Relaxed structures: SnO2

In SnO2, every Sn atom was replaced by Ti or Zr. Each began in the structure of SnO2, and the atoms and the lattice relaxed within its symmetry.

ZrO2 (P42/nmc), held on the lattice of SnO2, relaxed in PBEsol (Quantum ESPRESSO):
{"group": "P4_2/nmc", "origin": 2, "cell": {"a": 3.559, "c": 5.403}, "sites": [["O", "4d", 0.25, 0.25, 0.4399], ["Zr", "2b", 0.25, 0.75, 0.75]]}
